Relaxed structures: MgSc

In MgSc, a fraction x of the Mg atoms was replaced by Ni. Every composition used one cell of 8 atoms with 4 of these sites, and the atoms and the lattice relaxed.

MgSc (Pm-3m), relaxed in BEEF-vdW (VASP):
{"group": "Pm-3m", "cell": {"a": 3.596}, "sites": [["Mg", "1b", 0.5, 0.5, 0.5], ["Sc", "1a", 0, 0, 0]]}

MgSc (Pm-3m), relaxed in TPSS (VASP):
{"group": "Pm-3m", "cell": {"a": 3.582}, "sites": [["Mg", "1b", 0.5, 0.5, 0.5], ["Sc", "1a", 0, 0, 0]]}

MgSc (Pm-3m), relaxed in HSE06 (VASP):
{"group": "Pm-3m", "cell": {"a": 3.598}, "sites": [["Mg", "1b", 0.5, 0.5, 0.5], ["Sc", "1a", 0, 0, 0]]}

Mg3NiSc4 (Im-3m), relaxed in PBEsol (VASP):
{"group": "Im-3m", "cell": {"a": 6.877}, "sites": [["Mg", "6b", 0, 0, 0.5], ["Ni", "2a", 0, 0, 0], ["Sc", "8c", 0.25, 0.25, 0.25]]}

Mg3NiSc4 (Im-3m), relaxed in BEEF-vdW (VASP):
{"group": "Im-3m", "cell": {"a": 6.96}, "sites": [["Mg", "6b", 0, 0, 0.5], ["Ni", "2a", 0, 0, 0], ["Sc", "8c", 0.25, 0.25, 0.25]]}

MgNiSc2 (P4/mmm), relaxed in r2SCAN (VASP):
{"group": "P4/mmm", "cell": {"a": 4.666, "c": 3.452}, "sites": [["Mg", "1d", 0.5, 0.5, 0.5], ["Ni", "1b", 0, 0, 0.5], ["Sc", "2f", 0, 0.5, 0]]}

MgNiSc2 (P4/mmm), relaxed in PBEsol (VASP):
{"group": "P4/mmm", "cell": {"a": 4.618, "c": 3.425}, "sites": [["Mg", "1d", 0.5, 0.5, 0.5], ["Ni", "1b", 0, 0, 0.5], ["Sc", "2f", 0, 0.5, 0]]}

MgNiSc2 (P4/mmm), relaxed in BEEF-vdW (VASP):
{"group": "P4/mmm", "cell": {"a": 4.69, "c": 3.466}, "sites": [["Mg", "1d", 0.5, 0.5, 0.5], ["Ni", "1b", 0, 0, 0.5], ["Sc", "2f", 0, 0.5, 0]]}

MgNi3Sc4 (Im-3m), relaxed in PBEsol (VASP):
{"group": "Im-3m", "cell": {"a": 6.423}, "sites": [["Mg", "2a", 0, 0, 0], ["Ni", "6b", 0, 0, 0.5], ["Sc", "8c", 0.25, 0.25, 0.25]]}

MgNi3Sc4 (Im-3m), relaxed in BEEF-vdW (VASP):
{"group": "Im-3m", "cell": {"a": 6.524}, "sites": [["Mg", "2a", 0, 0, 0], ["Ni", "6b", 0, 0, 0.5], ["Sc", "8c", 0.25, 0.25, 0.25]]}

MgNi3Sc4 (Im-3m), relaxed in LDA (Quantum ESPRESSO):
{"group": "Im-3m", "cell": {"a": 6.328}, "sites": [["Mg", "2a", 0, 0, 0], ["Ni", "6b", 0, 0, 0.5], ["Sc", "8c", 0.25, 0.25, 0.25]]}

MgNi3Sc4 (Im-3m), relaxed in TPSS (VASP):
{"group": "Im-3m", "cell": {"a": 6.458}, "sites": [["Mg", "2a", 0, 0, 0], ["Ni", "6b", 0, 0, 0.5], ["Sc", "8c", 0.25, 0.25, 0.25]]}

MgNi3Sc4 (Im-3m), relaxed in HSE06 (VASP):
{"group": "Im-3m", "cell": {"a": 6.488}, "sites": [["Mg", "2a", 0, 0, 0], ["Ni", "6b", 0, 0, 0.5], ["Sc", "8c", 0.25, 0.25, 0.25]]}

NiSc (Pm-3m), relaxed in BEEF-vdW (VASP):
{"group": "Pm-3m", "cell": {"a": 3.173}, "sites": [["Ni", "1b", 0.5, 0.5, 0.5], ["Sc", "1a", 0, 0, 0]]}
